Relaxed structures: Mo3Ir

In Mo3Ir, one Ir atom in 8 was replaced by Mg, Cd or Pb. All runs used one cell of 32 atoms, in which the atoms and the lattice relaxed.

Mg substituting for Ir in Mo3Ir (Pm-3n), 1 in 8, relaxed in r2SCAN (our DFT code):
{"group": "Im-3", "cell": {"a": 9.943}, "sites": [["Ir", "6b", 0, 0, 0.5], ["Ir", "8c", 0.25, 0.25, 0.25], ["Mg", "2a", 0, 0, 0], ["Mo", "24g", 0, 0.125, 0.2503], ["Mo", "24g", 0, 0.3747, 0.2496]]}

Mg substituting for Ir in Mo3Ir (Pm-3n), 1 in 8, relaxed in PBEsol (our DFT code):
{"group": "Im-3", "cell": {"a": 9.889}, "sites": [["Ir", "6b", 0, 0, 0.5], ["Ir", "8c", 0.25, 0.25, 0.25], ["Mg", "2a", 0, 0, 0], ["Mo", "24g", 0, 0.1248, 0.2508], ["Mo", "24g", 0, 0.3747, 0.2498]]}

Mg substituting for Ir in Mo3Ir (Pm-3n), 1 in 8, relaxed in BEEF-vdW (VASP):
{"group": "Im-3", "cell": {"a": 10.008}, "sites": [["Ir", "6b", 0, 0, 0.5], ["Ir", "8c", 0.25, 0.25, 0.25], ["Mg", "2a", 0, 0, 0], ["Mo", "24g", 0, 0.1249, 0.2506], ["Mo", "24g", 0, 0.3747, 0.2497]]}

Mg substituting for Ir in Mo3Ir (Pm-3n), 1 in 8, relaxed in r2SCAN+rVV10 (our DFT code):
{"group": "Im-3", "cell": {"a": 9.919}, "sites": [["Ir", "6b", 0, 0, 0.5], ["Ir", "8c", 0.25, 0.25, 0.25], ["Mg", "2a", 0, 0, 0], ["Mo", "24g", 0, 0.125, 0.2502], ["Mo", "24g", 0, 0.3747, 0.2496]]}

Mg substituting for Ir in Mo3Ir (Pm-3n), 1 in 8, relaxed in HSE06 (our DFT code):
{"group": "Im-3", "cell": {"a": 9.891}, "sites": [["Ir", "6b", 0, 0, 0.5], ["Ir", "8c", 0.25, 0.25, 0.25], ["Mg", "2a", 0, 0, 0], ["Mo", "24g", 0, 0.1262, 0.2496], ["Mo", "24g", 0, 0.3742, 0.2474]]}

Cd substituting for Ir in Mo3Ir (Pm-3n), 1 in 8, relaxed in r2SCAN (our DFT code):
{"group": "Im-3", "cell": {"a": 9.959}, "sites": [["Cd", "2a", 0, 0, 0], ["Ir", "6b", 0, 0, 0.5], ["Ir", "8c", 0.25, 0.25, 0.25], ["Mo", "24g", 0, 0.1264, 0.253], ["Mo", "24g", 0, 0.3747, 0.2492]]}

Cd substituting for Ir in Mo3Ir (Pm-3n), 1 in 8, relaxed in PBEsol (our DFT code):
{"group": "Im-3", "cell": {"a": 9.903}, "sites": [["Cd", "2a", 0, 0, 0], ["Ir", "6b", 0, 0, 0.5], ["Ir", "8c", 0.25, 0.25, 0.25], ["Mo", "24g", 0, 0.1259, 0.2533], ["Mo", "24g", 0, 0.3749, 0.2496]]}

Cd substituting for Ir in Mo3Ir (Pm-3n), 1 in 8, relaxed in BEEF-vdW (VASP):
{"group": "Im-3", "cell": {"a": 10.027}, "sites": [["Cd", "2a", 0, 0, 0], ["Ir", "6b", 0, 0, 0.5], ["Ir", "8c", 0.25, 0.25, 0.25], ["Mo", "24g", 0, 0.1263, 0.2539], ["Mo", "24g", 0, 0.3748, 0.2493]]}

Cd substituting for Ir in Mo3Ir (Pm-3n), 1 in 8, relaxed in r2SCAN+rVV10 (our DFT code):
{"group": "Im-3", "cell": {"a": 9.934}, "sites": [["Cd", "2a", 0, 0, 0], ["Ir", "6b", 0, 0, 0.5], ["Ir", "8c", 0.25, 0.25, 0.25], ["Mo", "24g", 0, 0.1263, 0.2528], ["Mo", "24g", 0, 0.3748, 0.2493]]}

Cd substituting for Ir in Mo3Ir (Pm-3n), 1 in 8, relaxed in HSE06 (our DFT code):
{"group": "Im-3", "cell": {"a": 9.91}, "sites": [["Cd", "2a", 0, 0, 0], ["Ir", "6b", 0, 0, 0.5], ["Ir", "8c", 0.25, 0.25, 0.25], ["Mo", "24g", 0, 0.1279, 0.2526], ["Mo", "24g", 0, 0.374, 0.2475]]}

Pb substituting for Ir in Mo3Ir (Pm-3n), 1 in 8, relaxed in r2SCAN (our DFT code):
{"group": "Im-3", "cell": {"a": 9.982}, "sites": [["Ir", "6b", 0, 0, 0.5], ["Ir", "8c", 0.25, 0.25, 0.25], ["Mo", "24g", 0, 0.1277, 0.2558], ["Mo", "24g", 0, 0.3748, 0.2499], ["Pb", "2a", 0, 0, 0]]}

Pb substituting for Ir in Mo3Ir (Pm-3n), 1 in 8, relaxed in PBEsol (our DFT code):
{"group": "Im-3", "cell": {"a": 9.926}, "sites": [["Ir", "6b", 0, 0, 0.5], ["Ir", "8c", 0.25, 0.25, 0.25], ["Mo", "24g", 0, 0.1269, 0.2561], ["Mo", "24g", 0, 0.3752, 0.2503], ["Pb", "2a", 0, 0, 0]]}

Pb substituting for Ir in Mo3Ir (Pm-3n), 1 in 8, relaxed in BEEF-vdW (VASP):
{"group": "Im-3", "cell": {"a": 10.049}, "sites": [["Ir", "6b", 0, 0, 0.5], ["Ir", "8c", 0.25, 0.25, 0.25], ["Mo", "24g", 0, 0.1275, 0.2563], ["Mo", "24g", 0, 0.3749, 0.25], ["Pb", "2a", 0, 0, 0]]}

Pb substituting for Ir in Mo3Ir (Pm-3n), 1 in 8, relaxed in r2SCAN+rVV10 (our DFT code):
{"group": "Im-3", "cell": {"a": 9.957}, "sites": [["Ir", "6b", 0, 0, 0.5], ["Ir", "8c", 0.25, 0.25, 0.25], ["Mo", "24g", 0, 0.1276, 0.2556], ["Mo", "24g", 0, 0.3749, 0.2499], ["Pb", "2a", 0, 0, 0]]}

Pb substituting for Ir in Mo3Ir (Pm-3n), 1 in 8, relaxed in HSE06 (our DFT code):
{"group": "Im-3", "cell": {"a": 9.93}, "sites": [["Ir", "6b", 0, 0, 0.5], ["Ir", "8c", 0.25, 0.25, 0.25], ["Mo", "24g", 0, 0.1293, 0.2552], ["Mo", "24g", 0, 0.374, 0.2481], ["Pb", "2a", 0, 0, 0]]}
